Relaxed structures: LaScPd2Ga2

The outermost plane of Ga on both faces of a (10-10) film of LaScPd2Ga2 was replaced by Al, Zn or In. The film has 18 atoms in its cell. They relaxed, at the in-plane lattice that an earlier step gave it.

A (10-10) film of LaScPd2Ga2, about 12 Å thick, relaxed in PBEsol:
18
Lattice="4.4319 0 0 0 6.8408 0 0 0 23.2352" pbc="T T F"
Ga 0 4.623 6.493
Pd 0 2.137 6.669
La 2.216 6.761 7.785
Sc 2.216 3.356 7.861
Ga 0 1.946 9.116
Pd 0 4.858 9.068
Pd 2.216 2.027 10.334
Ga 2.216 4.82 10.341
La 0 0 11.618
Sc 0 3.42 11.618
Ga 2.216 2.021 12.895
Pd 2.216 4.814 12.901
Ga 0 4.894 14.119
Pd 0 1.983 14.167
La 2.216 0.08 15.45
Sc 2.216 3.485 15.374
Pd 0 4.704 16.566
Ga 0 2.218 16.742

A (10-10) film of LaScPd2Ga2, about 12 Å thick, with Al for the outermost Ga, relaxed in PBEsol:
18
Lattice="4.4319 0 0 0 6.8408 0 0 0 23.2493" pbc="T T F"
Al 0 4.583 6.456
Pd 0 2.135 6.677
La 2.216 6.76 7.808
Sc 2.216 3.331 7.902
Pd 0 4.856 9.012
Ga 0 1.935 9.133
Ga 2.216 4.821 10.339
Pd 2.216 2.017 10.353
La 0 0 11.625
Sc 0 3.42 11.625
Ga 2.216 2.02 12.91
Pd 2.216 4.823 12.896
Ga 0 4.906 14.117
Pd 0 1.985 14.237
Sc 2.216 3.51 15.347
La 2.216 0.081 15.442
Pd 0 4.706 16.572
Al 0 2.258 16.793

A (10-10) film of LaScPd2Ga2, about 12 Å thick, with Zn for the outermost Ga, relaxed in PBEsol:
18
Lattice="4.4319 0 0 0 6.8408 0 0 0 23.2493" pbc="T T F"
Zn 0 4.639 6.478
Pd 0 2.122 6.731
La 2.216 6.809 7.81
Sc 2.216 3.362 7.932
Pd 0 4.841 9.043
Ga 0 1.941 9.158
Ga 2.216 4.845 10.344
Pd 2.216 2.014 10.355
La 0 0 11.625
Sc 0 3.42 11.625
Ga 2.216 1.996 12.905
Pd 2.216 4.826 12.894
Ga 0 4.899 14.091
Pd 0 2 14.207
Sc 2.216 3.479 15.318
La 2.216 0.032 15.439
Pd 0 4.719 16.518
Zn 0 2.202 16.771

A (10-10) film of LaScPd2Ga2, about 12 Å thick, with In for the outermost Ga, relaxed in PBEsol:
18
Lattice="4.4319 0 0 0 6.8408 0 0 0 23.2493" pbc="T T F"
In 0 4.665 6.16
Pd 0 2.007 6.697
La 2.216 6.788 7.836
Sc 2.216 3.364 7.855
Pd 0 4.83 9.026
Ga 0 2 9.14
Ga 2.216 4.816 10.333
Pd 2.216 2.033 10.354
La 0 0 11.625
Sc 0 3.42 11.625
Ga 2.216 2.025 12.917
Pd 2.216 4.807 12.896
Ga 0 4.841 14.11
Pd 0 2.011 14.223
La 2.216 0.052 15.414
Sc 2.216 3.477 15.394
Pd 0 4.834 16.552
In 0 2.176 17.09
